Relaxed structures from a DFT study of Ru on Hf's site in HfSiO4 (I41/amd)

They can include metastable forms and reference structures, such as a clean host or a free molecule. Learned potentials proposed many of the starting structures, and made any amorphous part.

A periodic cell (Hf15O64RuSi16, charge -3, net moment 1 μB), relaxed in HSE06:
96
Lattice="6.5812 -6.5812 5.9708 6.5812 6.5812 5.9708 -6.5812 -6.5812 5.9708" pbc="T T T"
O -1.229 -1.635 2.682
O 1.229 -1.635 2.684
Si 0 -1.638 3.735
Hf 3.299 1.66 3.736
O 3.304 -2.862 4.143
O 3.302 -0.43 4.152
O 0 -2.858 4.8
O 0 -0.414 4.791
Hf -0.001 -4.944 5.232
Si 3.3 -1.65 5.234
O -4.493 -4.949 5.633
O 4.493 -4.949 5.632
O 4.489 1.673 5.633
O -2.078 -4.926 5.66
O 2.079 -4.926 5.658
O 2.075 1.635 5.656
Ru 6.582 -1.713 6.174
O 4.467 -1.671 6.329
O 2.051 -1.643 6.266
Si -3.298 -4.932 6.724
Si 3.298 -4.932 6.723
Hf -0.001 -1.639 6.721
Si 3.296 1.641 6.722
Hf 6.583 4.95 6.731
O 6.581 -3.773 7.057
O 0.001 -3.715 7.11
O 6.582 0.535 7.085
O 6.581 -6.186 7.206
O 0.001 -6.127 7.162
O 6.581 2.942 7.217
O -3.299 -6.147 7.797
O 3.299 -6.146 7.797
O -3.305 -3.727 7.802
O 3.306 -3.728 7.802
O 3.33 0.431 7.792
O 3.284 2.854 7.797
Hf -3.264 -8.226 8.223
Hf 3.265 -8.226 8.228
Si 0 -4.901 8.223
Si 6.582 -4.896 8.196
Hf 3.381 -1.646 8.206
Si 6.582 1.655 8.211
O -1.212 -8.196 8.635
O 1.213 -8.196 8.634
O -1.219 -1.647 8.624
O 1.219 -1.647 8.623
O 5.262 -1.651 8.858
O 7.902 -1.651 8.858
O -1.242 -4.825 9.248
O 1.243 -4.825 9.248
O 5.372 -4.9 9.295
O 7.791 -4.9 9.296
O 5.37 1.645 9.307
O 7.793 1.645 9.308
Hf 3.284 -4.921 9.71
Si 0 -1.647 9.699
Si 6.582 -1.642 9.735
Hf 3.282 1.626 9.703
Hf 9.882 1.626 9.698
Si 0.001 -8.248 9.788
O 3.278 -9.444 10.114
O 3.279 -7.01 10.123
O 3.246 -2.872 10.158
O 9.918 -2.872 10.158
O 3.256 -0.419 10.16
O 9.907 -0.42 10.16
O 0 -9.803 10.273
O 0 -6.767 10.492
O 0 -2.846 10.796
O 0 -0.451 10.804
O 6.582 -0.425 10.845
O 6.582 -2.854 10.854
Hf 0.002 -11.525 11.204
Si 3.282 -8.231 11.204
Hf 0.001 -4.938 11.239
Hf 6.58 -4.916 11.204
Si 3.287 -1.647 11.208
Si 9.876 -1.647 11.208
O 2.093 -4.908 11.605
O 4.507 -4.946 11.628
O 4.531 -8.224 12.236
O 2.114 -8.253 12.298
O 2.084 -1.642 12.298
O 4.501 -1.647 12.286
O 8.663 -1.647 12.286
O 11.078 -1.642 12.3
Si 3.286 -4.94 12.694
Hf 6.58 -1.643 12.741
O 6.582 -6.153 13.062
O 6.582 -3.739 13.154
O 3.252 -6.152 13.762
O 3.297 -3.726 13.768
Hf 3.201 -8.227 14.174
Si 6.582 -4.983 14.198
O 5.322 -5.132 15.197
O 7.841 -5.132 15.197

A periodic cell (Hf15O64RuSi16, net moment 2 μB), relaxed in DD-RSH-CAM:
96
Lattice="6.5812 -6.5812 5.9708 6.5812 6.5812 5.9708 -6.5812 -6.5812 5.9708" pbc="T T T"
O -1.214 -1.649 2.654
O 1.204 -1.649 2.655
Si -0.006 -1.651 3.719
Hf 3.297 1.638 3.735
O 3.336 -2.851 4.166
O 3.338 -0.449 4.166
O -0.005 -2.849 4.802
O -0.005 -0.452 4.804
Hf -0.006 -4.928 5.236
Si 3.389 -1.65 5.248
O -4.502 -4.945 5.639
O -2.095 -4.935 5.646
O 2.083 -4.934 5.646
O 4.491 -4.945 5.639
O 2.083 1.634 5.646
O 4.49 1.645 5.638
O 4.597 -1.65 6.347
O 2.147 -1.649 6.302
Si -3.304 -4.938 6.718
Si 3.292 -4.938 6.718
Hf -0.007 -1.651 6.69
Si 3.292 1.638 6.718
Hf 6.575 4.929 6.707
O -0.005 -6.125 7.142
O 6.576 -6.098 7.136
O -0.005 -3.719 7.113
O 6.574 -3.656 7.147
Ru 6.572 -1.655 7.108
O 6.575 0.35 7.143
O 6.576 2.795 7.137
O -3.301 -6.14 7.799
O 3.289 -6.14 7.798
O -3.318 -3.728 7.789
O 3.307 -3.728 7.789
O 3.303 0.428 7.789
O 3.29 2.841 7.798
Hf -3.278 -8.231 8.215
Hf 3.267 -8.231 8.216
Si -0.006 -4.914 8.206
Si 6.575 -4.9 8.213
Hf 3.242 -1.649 8.207
Si 6.575 1.594 8.21
O -1.209 -8.237 8.593
O 1.198 -8.237 8.593
O 1.19 -1.65 8.615
O -1.202 -1.65 8.615
O 5.392 -1.649 8.672
O 7.756 -1.65 8.67
O -1.221 -4.873 9.261
O 1.21 -4.872 9.261
O 5.372 -4.914 9.292
O 7.779 -4.914 9.291
O 5.373 1.61 9.291
O 7.778 1.609 9.29
Si -0.005 -8.229 9.7
Hf 3.273 -4.944 9.706
Si -0.006 -1.649 9.71
Hf 3.277 1.645 9.706
Hf 9.874 1.644 9.705
Si 6.575 -1.65 9.798
O 3.234 -9.433 10.136
O 3.232 -7.03 10.136
O 3.293 -2.849 10.112
O 9.857 -2.848 10.111
O 3.291 -0.45 10.112
O 9.859 -0.451 10.111
O -0.006 -9.515 10.627
O -0.005 -6.929 10.602
O -0.006 -2.852 10.784
O 6.576 -2.865 10.816
O -0.006 -0.443 10.781
O 6.576 -0.437 10.818
Hf -0.006 -11.464 11.168
Si 3.183 -8.231 11.218
Hf -0.006 -4.994 11.168
Hf 6.575 -4.955 11.207
Si 3.282 -1.65 11.195
Si 9.868 -1.65 11.195
O 2.079 -4.936 11.609
O 4.487 -4.947 11.618
O 1.976 -8.231 12.318
O 4.425 -8.23 12.272
O 2.081 -1.65 12.27
O 4.489 -1.65 12.264
O 8.662 -1.65 12.264
O 11.07 -1.649 12.27
Si 3.277 -4.943 12.689
Hf 6.575 -1.65 12.745
O 6.576 -6.163 13.088
O 6.576 -3.757 13.109
O 3.266 -6.152 13.76
O 3.279 -3.74 13.769
Hf 3.327 -8.231 14.175
Si 6.576 -4.965 14.177
O 5.36 -4.997 15.234
O 7.791 -4.998 15.233

A periodic cell (Hf15O64RuSi16, charge -3, atomic moments summing to 1 μB), relaxed in r2SCAN:
96
Lattice="6.5812 -6.5812 5.9708 6.5812 6.5812 5.9708 -6.5812 -6.5812 5.9708" pbc="T T T"
O -1.179 -1.646 2.629
O 1.26 -1.645 2.638
Si 0.035 -1.646 3.707
Hf 3.302 1.652 3.716
O 3.349 -2.867 4.134
O 3.351 -0.424 4.135
O 0.034 -2.879 4.764
O 0.034 -0.413 4.765
Hf 0.006 -4.967 5.207
Si 3.338 -1.646 5.215
O -2.086 -4.964 5.628
O 2.083 -4.912 5.635
O 4.51 -4.933 5.621
O 2.083 1.621 5.635
O 4.51 1.642 5.621
O -4.529 -4.828 5.66
O 2.062 -1.646 6.219
O 4.472 -1.647 6.383
Si -3.3 -4.922 6.708
Si 3.305 -4.924 6.706
Hf 0.033 -1.646 6.691
Si 3.305 1.633 6.706
Hf 6.678 4.936 6.673
O -0.001 -6.149 7.114
O 6.6 -6.144 7.135
O 0.005 -3.729 7.096
O 6.492 -3.701 7.147
O 6.492 0.411 7.146
O 6.6 2.853 7.135
Ru 6.329 -1.645 7.328
O -3.304 -6.141 7.782
O 3.306 -6.145 7.772
O -3.246 -3.727 7.802
O 3.317 -3.712 7.794
O 3.317 0.42 7.793
O 3.306 2.853 7.773
Hf -3.245 -8.227 8.142
Hf 3.321 -8.226 8.193
Si -0.006 -4.932 8.19
Si 6.567 -4.922 8.207
Hf 3.322 -1.646 8.226
Si 6.567 1.631 8.207
O -1.185 -8.228 8.563
O 1.249 -8.226 8.586
O -1.201 -1.645 8.608
O 1.214 -1.646 8.555
O 7.888 -1.647 8.74
O 1.222 -4.936 9.24
O -1.228 -4.888 9.251
O 5.358 -4.921 9.301
O 7.803 -4.924 9.271
O 5.358 1.63 9.301
O 7.803 1.633 9.271
Si 6.416 -1.646 9.633
Si 0.02 -8.227 9.688
Hf 3.257 -4.923 9.704
Si 0.023 -1.646 9.683
Hf 3.257 1.632 9.705
Hf 9.884 1.638 9.688
O 4.737 -1.648 9.753
O 3.332 -9.439 10.083
O 3.334 -7.014 10.083
O 9.91 -2.88 10.13
O 9.909 -0.412 10.13
O 2.919 -2.97 10.19
O 2.922 -0.322 10.19
O -0.014 -9.543 10.586
O -0.014 -6.911 10.586
O 0.025 -2.868 10.765
O 6.67 -2.868 10.779
O 0.025 -0.424 10.766
O 6.67 -0.423 10.778
Si 3.406 -1.646 11.057
Hf 0.001 -11.435 11.181
Si 3.345 -8.227 11.181
Hf 0.001 -5.019 11.18
Hf 6.587 -4.906 11.177
Si 9.916 -1.646 11.179
O 2.052 -5.045 11.631
O 4.495 -4.908 11.598
O 4.623 -8.228 12.193
O 2.219 -8.225 12.302
O 2.161 -1.646 12.273
O 4.53 -1.646 12.277
O 8.71 -1.646 12.272
O 11.134 -1.645 12.261
Hf 6.621 -1.645 12.648
Si 3.281 -4.951 12.679
O 6.586 -6.143 13.066
O 6.581 -3.723 13.085
O 3.336 -6.145 13.773
O 3.277 -3.732 13.753
Hf 3.256 -8.227 14.121
Si 6.576 -4.94 14.161
O 5.353 -4.984 15.222
O 7.804 -4.937 15.211
